Relaxed structures: Al3B5As8

Biaxial strain was applied to Al3B5As8 in the (010) plane. Positive strain is tensile. Indices refer to the conventional cell of the ordered crystal (Cm). The atoms and the rest of the lattice relaxed, so that the only stress is the imposed one.

Al3B5As8 (Cm), -2% biaxial strain in the (010) plane, relaxed in r2SCAN (VASP):
{"group": "Cm", "cell": {"a": 12.459, "b": 3.615, "c": 11.977, "beta": 91.45}, "sites": [["Al", "2a", 0.0353, 0, 0.0167], ["Al", "2a", 0.3258, 0, 0.2542], ["Al", "2a", 0.437, 0, 0.7251], ["As", "2a", 0.1001, 0.5, 0.1307], ["As", "2a", 0.141, 0, 0.8435], ["As", "2a", 0.168, 0, 0.3579], ["As", "2a", 0.169, 0.5, 0.5989], ["As", "2a", 0.2975, 0.5, 0.1289], ["As", "2a", 0.3332, 0, 0.8942], ["As", "2a", 0.3698, 0.5, 0.615], ["As", "2a", 0.4602, 0, 0.3922], ["B", "2a", 0.0949, 0.5, 0.3016], ["B", "2a", 0.1081, 0.5, 0.7555], ["B", "2a", 0.116, 0, 0.52], ["B", "2a", 0.3672, 0.5, 0.9796], ["B", "2a", 0.4768, 0.5, 0.486]]}

Al3B5As8 (Cm), -2% biaxial strain in the (010) plane, relaxed in LDA (VASP):
{"group": "Cm", "cell": {"a": 12.413, "b": 3.571, "c": 11.918, "beta": 91.15}, "sites": [["Al", "2a", 0.0325, 0, 0.0165], ["Al", "2a", 0.328, 0, 0.2541], ["Al", "2a", 0.4389, 0, 0.7249], ["As", "2a", 0.0989, 0.5, 0.1321], ["As", "2a", 0.1403, 0, 0.8436], ["As", "2a", 0.1683, 0.5, 0.5988], ["As", "2a", 0.1688, 0, 0.3583], ["As", "2a", 0.2965, 0.5, 0.1276], ["As", "2a", 0.3329, 0, 0.8932], ["As", "2a", 0.3695, 0.5, 0.6142], ["As", "2a", 0.4616, 0, 0.3935], ["B", "2a", 0.0961, 0.5, 0.3022], ["B", "2a", 0.1092, 0.5, 0.7561], ["B", "2a", 0.1158, 0, 0.5204], ["B", "2a", 0.3652, 0.5, 0.9781], ["B", "2a", 0.4775, 0.5, 0.4864]]}

Al3B5As8 (Cm), -1% biaxial strain in the (010) plane, relaxed in r2SCAN (VASP):
{"group": "Cm", "cell": {"a": 12.587, "b": 3.597, "c": 12.1, "beta": 91.45}, "sites": [["Al", "2a", 0.0355, 0, 0.0168], ["Al", "2a", 0.3247, 0, 0.2553], ["Al", "2a", 0.4371, 0, 0.7252], ["As", "2a", 0.101, 0.5, 0.1312], ["As", "2a", 0.1412, 0, 0.8437], ["As", "2a", 0.1675, 0, 0.3582], ["As", "2a", 0.1688, 0.5, 0.5992], ["As", "2a", 0.2972, 0.5, 0.1291], ["As", "2a", 0.3333, 0, 0.8943], ["As", "2a", 0.3703, 0.5, 0.614], ["As", "2a", 0.4603, 0, 0.391], ["B", "2a", 0.0945, 0.5, 0.3013], ["B", "2a", 0.108, 0.5, 0.7552], ["B", "2a", 0.1157, 0, 0.5196], ["B", "2a", 0.3675, 0.5, 0.9806], ["B", "2a", 0.4772, 0.5, 0.4855]]}

Al3B5As8 (Cm), -1% biaxial strain in the (010) plane, relaxed in LDA (VASP):
{"group": "Cm", "cell": {"a": 12.54, "b": 3.545, "c": 12.04, "beta": 91.15}, "sites": [["Al", "2a", 0.0323, 0, 0.0161], ["Al", "2a", 0.3269, 0, 0.2555], ["Al", "2a", 0.4393, 0, 0.7253], ["As", "2a", 0.1001, 0.5, 0.1328], ["As", "2a", 0.1404, 0, 0.8438], ["As", "2a", 0.168, 0.5, 0.5992], ["As", "2a", 0.1684, 0, 0.3588], ["As", "2a", 0.2963, 0.5, 0.1275], ["As", "2a", 0.333, 0, 0.8931], ["As", "2a", 0.3699, 0.5, 0.613], ["As", "2a", 0.4617, 0, 0.3922], ["B", "2a", 0.0957, 0.5, 0.3019], ["B", "2a", 0.1091, 0.5, 0.7556], ["B", "2a", 0.1155, 0, 0.5201], ["B", "2a", 0.3656, 0.5, 0.9789], ["B", "2a", 0.4779, 0.5, 0.4861]]}

Al3B5As8 (Cm), +1% biaxial strain in the (010) plane, relaxed in r2SCAN (VASP):
{"group": "Cm", "cell": {"a": 12.841, "b": 3.565, "c": 12.344, "beta": 91.45}, "sites": [["Al", "2a", 0.0354, 0, 0.017], ["Al", "2a", 0.323, 0, 0.2573], ["Al", "2a", 0.4375, 0, 0.7253], ["As", "2a", 0.1026, 0.5, 0.1322], ["As", "2a", 0.1413, 0, 0.8439], ["As", "2a", 0.1667, 0, 0.3586], ["As", "2a", 0.168, 0.5, 0.5996], ["As", "2a", 0.2967, 0.5, 0.1294], ["As", "2a", 0.3335, 0, 0.8946], ["As", "2a", 0.3715, 0.5, 0.6122], ["As", "2a", 0.4606, 0, 0.3889], ["B", "2a", 0.094, 0.5, 0.301], ["B", "2a", 0.1077, 0.5, 0.7546], ["B", "2a", 0.1151, 0, 0.5188], ["B", "2a", 0.368, 0.5, 0.9822], ["B", "2a", 0.4782, 0.5, 0.4845]]}

Al3B5As8 (Cm), +1% biaxial strain in the (010) plane, relaxed in LDA (VASP):
{"group": "Cm", "cell": {"a": 12.793, "b": 3.49, "c": 12.283, "beta": 91.15}, "sites": [["Al", "2a", 0.0318, 0, 0.0144], ["Al", "2a", 0.3249, 0, 0.2582], ["Al", "2a", 0.4412, 0, 0.7275], ["As", "2a", 0.1021, 0.5, 0.1337], ["As", "2a", 0.1405, 0, 0.8434], ["As", "2a", 0.1663, 0.5, 0.5996], ["As", "2a", 0.1673, 0, 0.3594], ["As", "2a", 0.2956, 0.5, 0.1275], ["As", "2a", 0.3341, 0, 0.8941], ["As", "2a", 0.3709, 0.5, 0.6105], ["As", "2a", 0.4617, 0, 0.39], ["B", "2a", 0.0945, 0.5, 0.3013], ["B", "2a", 0.1091, 0.5, 0.7545], ["B", "2a", 0.1145, 0, 0.5192], ["B", "2a", 0.3665, 0.5, 0.9812], ["B", "2a", 0.479, 0.5, 0.4856]]}

Al3B5As8 (Cm), +2% biaxial strain in the (010) plane, relaxed in r2SCAN (VASP):
{"group": "Cm", "cell": {"a": 12.968, "b": 3.545, "c": 12.466, "beta": 91.45}, "sites": [["Al", "2a", 0.0351, 0, 0.0167], ["Al", "2a", 0.3224, 0, 0.2584], ["Al", "2a", 0.438, 0, 0.7255], ["As", "2a", 0.1034, 0.5, 0.1329], ["As", "2a", 0.1411, 0, 0.8438], ["As", "2a", 0.1664, 0, 0.3589], ["As", "2a", 0.1671, 0.5, 0.5998], ["As", "2a", 0.2965, 0.5, 0.1294], ["As", "2a", 0.3339, 0, 0.8947], ["As", "2a", 0.3722, 0.5, 0.6112], ["As", "2a", 0.4608, 0, 0.388], ["B", "2a", 0.0938, 0.5, 0.301], ["B", "2a", 0.1075, 0.5, 0.7543], ["B", "2a", 0.1146, 0, 0.5185], ["B", "2a", 0.3683, 0.5, 0.9828], ["B", "2a", 0.4787, 0.5, 0.4841]]}

Al3B5As8 (Cm), +2% biaxial strain in the (010) plane, relaxed in LDA (VASP):
{"group": "Cm", "cell": {"a": 12.92, "b": 3.465, "c": 12.405, "beta": 91.15}, "sites": [["Al", "2a", 0.0316, 0, 0.0138], ["Al", "2a", 0.3239, 0, 0.2594], ["Al", "2a", 0.4422, 0, 0.7286], ["As", "2a", 0.1031, 0.5, 0.1341], ["As", "2a", 0.1405, 0, 0.8431], ["As", "2a", 0.1649, 0.5, 0.5996], ["As", "2a", 0.1667, 0, 0.3596], ["As", "2a", 0.2954, 0.5, 0.1277], ["As", "2a", 0.3348, 0, 0.8947], ["As", "2a", 0.3715, 0.5, 0.6091], ["As", "2a", 0.4618, 0, 0.3889], ["B", "2a", 0.0941, 0.5, 0.301], ["B", "2a", 0.1091, 0.5, 0.7541], ["B", "2a", 0.1139, 0, 0.5187], ["B", "2a", 0.3671, 0.5, 0.9823], ["B", "2a", 0.4795, 0.5, 0.4851]]}

Al3B5As8 (Cm), +2% biaxial strain in the (010) plane, other dimensions held, relaxed in r2SCAN (VASP):
{"group": "Cm", "cell": {"a": 12.968, "b": 3.581, "c": 12.466, "beta": 91.45}, "sites": [["Al", "2a", 0.0357, 0, 0.0173], ["Al", "2a", 0.3222, 0, 0.258], ["Al", "2a", 0.4376, 0, 0.7252], ["As", "2a", 0.1033, 0.5, 0.1324], ["As", "2a", 0.1414, 0, 0.8435], ["As", "2a", 0.1659, 0, 0.3583], ["As", "2a", 0.1674, 0.5, 0.5993], ["As", "2a", 0.2967, 0.5, 0.1301], ["As", "2a", 0.3338, 0, 0.8952], ["As", "2a", 0.3725, 0.5, 0.6119], ["As", "2a", 0.4606, 0, 0.3883], ["B", "2a", 0.0936, 0.5, 0.3008], ["B", "2a", 0.1076, 0.5, 0.7541], ["B", "2a", 0.1147, 0, 0.5182], ["B", "2a", 0.3684, 0.5, 0.9832], ["B", "2a", 0.4786, 0.5, 0.4841]]}

Al3B5As8 (Cm), +2% biaxial strain in the (010) plane, other dimensions held, relaxed in LDA (VASP):
{"group": "Cm", "cell": {"a": 12.92, "b": 3.519, "c": 12.405, "beta": 91.15}, "sites": [["Al", "2a", 0.0325, 0, 0.0146], ["Al", "2a", 0.3237, 0, 0.2591], ["Al", "2a", 0.4411, 0, 0.7276], ["As", "2a", 0.1031, 0.5, 0.1336], ["As", "2a", 0.1406, 0, 0.8426], ["As", "2a", 0.1655, 0.5, 0.599], ["As", "2a", 0.166, 0, 0.3589], ["As", "2a", 0.2959, 0.5, 0.1285], ["As", "2a", 0.3346, 0, 0.8952], ["As", "2a", 0.372, 0.5, 0.6104], ["As", "2a", 0.4616, 0, 0.3895], ["B", "2a", 0.0939, 0.5, 0.301], ["B", "2a", 0.1089, 0.5, 0.7539], ["B", "2a", 0.1139, 0, 0.5184], ["B", "2a", 0.3672, 0.5, 0.9825], ["B", "2a", 0.4793, 0.5, 0.4852]]}
